Relaxed structures: Ti6GaN

The outermost plane of Ti on both faces of a (11-20) film of Ti6GaN was replaced by Zr, Sn or Hf. The film has 24 atoms in its cell. They relaxed, at the in-plane lattice that an earlier step gave it.

A (11-20) film of Ti6GaN, about 12 Å thick (on the ordered crystal's own axes), relaxed in PBEsol:
24
Lattice="5.0073 -0.0003 0 -1.8248 6.1382 0 0 0 23.9601" pbc="T T F"
Ti -0.265 5.274 6.731
Ti 4.172 0.556 7.133
Ti 1.601 1.728 7.647
Ga -0.85 3.072 8.198
N 0.706 6.129 8.173
Ti 1.748 4.383 8.525
Ti -0.888 5.659 9.38
Ti 3.466 0.806 9.789
Ti 0.718 2.271 10.307
Ti 3.177 3.536 10.784
Ti 0.651 4.836 11.581
Ga 0 0 11.98
N 1.591 3.069 11.98
Ti 2.532 1.301 12.379
Ti 0.006 2.602 13.176
Ti 2.465 3.867 13.653
Ti -0.283 5.332 14.171
Ti 4.071 0.479 14.581
Ti 1.434 1.755 15.435
N 2.477 0.009 15.787
Ga 4.033 3.066 15.762
Ti 1.581 4.41 16.313
Ti -0.99 5.581 16.827
Ti 3.448 0.864 17.229

A (11-20) film of Ti6GaN, about 12 Å thick (on the ordered crystal's own axes), relaxed in r2SCAN:
24
Lattice="5.0073 -0.0003 0 -1.8248 6.1382 0 0 0 23.9601" pbc="T T F"
Ti -0.305 5.249 6.652
Ti 4.135 0.563 7.011
Ti 1.558 1.713 7.606
Ga -0.851 3.056 8.144
N 0.7 6.108 8.087
Ti 1.777 4.374 8.437
Ti -0.861 5.649 9.362
Ti 3.478 0.78 9.732
Ti 0.687 2.28 10.296
Ti 3.152 3.533 10.732
Ti 0.622 4.833 11.607
Ga 0 0 11.98
N 1.591 3.069 11.98
Ti 2.56 1.305 12.353
Ti 0.03 2.605 13.228
Ti 2.496 3.858 13.664
Ti -0.295 5.358 14.228
Ti 4.044 0.489 14.598
Ti 1.406 1.764 15.523
Ga 4.034 3.082 15.816
N 2.483 0.03 15.873
Ti 1.624 4.425 16.355
Ti -0.953 5.575 16.949
Ti 3.487 0.889 17.309

A (11-20) film of Ti6GaN, about 12 Å thick (on the ordered crystal's own axes), with Zr for the outermost Ti, relaxed in PBEsol:
24
Lattice="5.0073 -0.0003 0 -1.8248 6.1382 0 0 0 23.4982" pbc="T T F"
Zr -0.315 5.19 6.325
Ti 4.131 0.604 6.862
Ti 1.576 1.723 7.417
N 0.702 6.122 7.908
Ga -0.859 3.056 8.017
Ti 1.764 4.392 8.267
Ti -0.877 5.668 9.147
Ti 3.472 0.79 9.553
Ti 0.722 2.263 10.08
Ti 3.178 3.547 10.56
Ti 0.643 4.837 11.354
Ga 0 0 11.749
N 1.591 3.069 11.749
Ti 2.539 1.3 12.145
Ti 0.005 2.591 12.938
Ti 2.461 3.875 13.418
Ti -0.289 5.348 13.945
Ti 4.059 0.47 14.351
Ti 1.419 1.746 15.231
Ga 4.042 3.081 15.481
N 2.48 0.016 15.59
Ti 1.607 4.415 16.081
Ti -0.948 5.533 16.637
Zr 3.498 0.948 17.174

A (11-20) film of Ti6GaN, about 12 Å thick (on the ordered crystal's own axes), with Zr for the outermost Ti, relaxed in r2SCAN:
24
Lattice="5.0073 -0.0003 0 -1.8248 6.1382 0 0 0 23.4982" pbc="T T F"
Zr -0.364 5.164 6.236
Ti 4.081 0.628 6.737
Ti 1.524 1.702 7.378
N 0.695 6.101 7.822
Ga -0.863 3.045 7.967
Ti 1.78 4.383 8.181
Ti -0.851 5.661 9.131
Ti 3.484 0.767 9.5
Ti 0.691 2.267 10.069
Ti 3.154 3.545 10.51
Ti 0.618 4.834 11.376
Ga 0 0 11.749
N 1.591 3.069 11.749
Ti 2.564 1.304 12.122
Ti 0.029 2.593 12.988
Ti 2.492 3.871 13.429
Ti -0.301 5.371 13.998
Ti 4.033 0.477 14.368
Ti 1.402 1.754 15.317
Ga 4.045 3.093 15.531
N 2.487 0.037 15.676
Ti 1.658 4.436 16.12
Ti -0.898 5.51 16.762
Zr 3.547 0.974 17.262

A (11-20) film of Ti6GaN, about 12 Å thick (on the ordered crystal's own axes), with Sn for the outermost Ti, spin-polarized, relaxed in PBEsol:
24
Lattice="5.0073 -0.0003 0 -1.8248 6.1382 0 0 0 23.4982" pbc="T T F"
Sn -0.979 4.979 6.178
Ti 3.803 0.647 6.659
Ti 1.33 1.604 7.591
N 0.644 6.115 7.85
Ga 4.011 2.993 8.02
Ti 1.632 4.388 8.173
Ti -0.846 5.65 9.163
Ti 3.503 0.75 9.521
Ti 0.637 2.338 10.096
Ti 3.125 3.555 10.525
Ti 0.622 4.834 11.394
Ga 0 0 11.749
N 1.591 3.069 11.749
Ti 2.561 1.304 12.105
Ti 0.058 2.583 12.973
Ti 2.545 3.8 13.402
Ti -0.32 5.388 13.977
Ti 4.028 0.488 14.335
Ti 1.55 1.75 15.325
Ga -0.828 3.144 15.478
N 2.538 0.023 15.648
Ti 1.853 4.534 15.908
Ti -0.62 5.49 16.839
Sn 4.161 1.159 17.32

A (11-20) film of Ti6GaN, about 12 Å thick (on the ordered crystal's own axes), with Hf for the outermost Ti, relaxed in PBEsol:
24
Lattice="5.0073 -0.0003 0 -1.8248 6.1382 0 0 0 23.4982" pbc="T T F"
Hf -0.309 5.205 6.355
Ti 4.128 0.598 6.855
Ti 1.573 1.725 7.418
N 0.702 6.118 7.909
Ga -0.855 3.053 8.006
Ti 1.769 4.386 8.272
Ti -0.879 5.666 9.15
Ti 3.467 0.792 9.55
Ti 0.718 2.262 10.082
Ti 3.176 3.542 10.556
Ti 0.643 4.837 11.354
Ga 0 0 11.749
N 1.591 3.069 11.749
Ti 2.54 1.301 12.144
Ti 0.006 2.596 12.942
Ti 2.464 3.876 13.416
Ti -0.284 5.346 13.948
Ti 4.062 0.472 14.349
Ti 1.413 1.752 15.226
Ga 4.038 3.085 15.492
N 2.48 0.02 15.589
Ti 1.609 4.413 16.081
Ti -0.945 5.54 16.644
Hf 3.492 0.933 17.143

A (11-20) film of Ti6GaN, about 12 Å thick (on the ordered crystal's own axes), with Hf for the outermost Ti, relaxed in r2SCAN:
24
Lattice="5.0073 -0.0003 0 -1.8248 6.1382 0 0 0 23.4982" pbc="T T F"
Hf -0.36 5.181 6.28
Ti 4.084 0.622 6.73
Ti 1.526 1.708 7.378
N 0.696 6.097 7.82
Ga -0.856 3.042 7.958
Ti 1.794 4.38 8.184
Ti -0.851 5.658 9.136
Ti 3.48 0.77 9.493
Ti 0.689 2.268 10.07
Ti 3.153 3.541 10.508
Ti 0.617 4.833 11.379
Ga 0 0 11.749
N 1.591 3.069 11.749
Ti 2.565 1.305 12.119
Ti 0.029 2.597 12.99
Ti 2.494 3.869 13.428
Ti -0.298 5.368 14.005
Ti 4.033 0.48 14.362
Ti 1.388 1.758 15.314
Ga 4.039 3.095 15.541
N 2.487 0.041 15.678
Ti 1.656 4.43 16.12
Ti -0.902 5.516 16.768
Hf 3.543 0.957 17.218
